Trigonal Cd7ZnS7Se from first principles

Cd7ZnS7Se was built from Cd7HgS7Se (R3m; itself made from CdS by substitution) by replacing Hg by Zn.

The geometry is from r2SCAN (VASP, 450 eV cutoff) under symmetry constraints. Single-point runs followed with the hybrid HSE06 (VASP). Values from PBEsol (VASP) follow a separate relaxation.

Computing times, on virtual CPUs of a shared AMD EPYC server
Method | k-points | One run
r2SCAN (VASP) | 7×7×7 | 8.7 min on 16 CPUs
PBEsol (VASP) | 7×7×7 | 3.1 min on 8 CPUs
HSE06 (VASP) | 4×4×4 | 58 min on 16 CPUs
One run is the wall time to compute the 16-atom cell from scratch, at fixed geometry with those k-points, plus any analysis of its bands, orbitals and charges, which differs between methods. Semilocal runs correct the energies, forces and stresses of HSE06 (VASP) for a coarse k-mesh, and a single run's time leaves them out.

The formation energy's elemental references include the S8 molecule. The HSE06 k-mesh is coarse, which can put its gap about 0.05 eV off.

The crystal is trigonal (R3m). Its primitive cell in fractional coordinates:
a, b, c = 4.138, 4.138, 27.19 Å; α, β, γ = 90°, 94.36°, 120°
S 0.0624 0.0312 0.0936
S 0.8131 0.4065 0.2196
S 0.5637 0.7819 0.3456
S 0.0598 0.5299 0.5897
S 0.8103 0.9051 0.7154
S 0.561 0.2805 0.8415
S 0.3117 0.6558 0.9675
Se 0.3173 0.1586 0.4759
Cd 0.9998 0.9999 0.9997
Cd 0.7505 0.3752 0.1257
Cd 0.5011 0.7506 0.2517
Cd 0.2519 0.126 0.3779
Cd 0.7476 0.8738 0.6214
Cd 0.4984 0.2492 0.7476
Cd 0.2491 0.6245 0.8736
Zn 0.0025 0.5012 0.5037

Zn has 1 S at 2.33 and 3 Se at 2.50 Å.

Method | Band gap (eV) | Formation energy (eV/atom) | Volume per atom (Å³)
r2SCAN | 1.52 | −0.802 | 25.11
HSE06 | 2.11 | n/a | n/a
PBEsol | 1.00 | −0.626 | 24.50

In r2SCAN the gap is direct; the valence edge is mainly S p and Se p; the conduction edge is mainly Cd s and S s.

At 0 K, the machine-learned potential SevenNet-l3i5 finds no imaginary vibration in a supercell of 64 atoms.